Crystal record: Li2CuI3 (P-3m1)

This crystal was modelled from Ag2CuBr3 (P-3m1; itself made from AgBr by substitution) by replacing Ag by Li, then replacing Br by I.

Method
We optimised the atoms and lattice with plane-wave PBEsol in VASP, keeping the symmetry. We then ran G0W0@PBE (VASP) on the result. For comparison we relaxed it with the machine-learned potential PET-OMat-S.

A machine-learned potential finds that this structure, once disturbed, distorts and gains at least 80 meV per atom. The G0W0@PBE k-mesh misses a band edge, which was reached by a step of 0.55 eV along the PBEsol bands. Spin-orbit coupling is left out of the properties listed below, though the crystal holds I. The formation energy's elemental references include the I2 molecule.

Properties
Method | Band gap (eV) | Formation energy (eV/atom) | Volume per atom (Å³) | Bulk modulus (GPa)
PBEsol | 1.62 | −0.928 | 24.35 | 30
G0W0@PBE | 2.62 | n/a | n/a | n/a
PET-OMat-S | n/a | −0.855 | 25.80 | n/a

In PBEsol the gap is indirect; the valence edge is mainly Cu d and I p.

Stability
At 0 K, PBEsol finds no imaginary vibration at the zone centre, though PET-OMat-S finds it unstable, with imaginary vibration at the zone centre (down to 29i cm⁻¹).

Structure
data_Li2CuI3
_symmetry_space_group_name_H-M 'P-3m1'
_symmetry_Int_Tables_number 164
_cell_length_a 4.097
_cell_length_b 4.097
_cell_length_c 10.052
_cell_angle_alpha 90
_cell_angle_beta 90
_cell_angle_gamma 120
loop_
_atom_site_label
_atom_site_fract_x
_atom_site_fract_y
_atom_site_fract_z
Cu1 0 0 0.5
I1 0.3333 0.6667 0.3458
I2 0 0 0
Li1 0.6667 0.3333 0.1698

Computing times, on virtual CPUs of a shared server
Method | k-points | One run
PBEsol (VASP) | 7×7×3 | not given
SCAN (GPAW) | 7×7×3 | 1.7 min on 2 CPUs
HSE06 (PySCF) | 4×4×2 | not given
G0W0@PBE (VASP) | 3×3×1 | not given
PET-OMat-S | n/a | under 1 s on 1 CPU
One run is the wall time to compute the 6-atom cell from scratch, at fixed geometry with those k-points, plus any analysis of its bands, orbitals and charges, which differs between methods.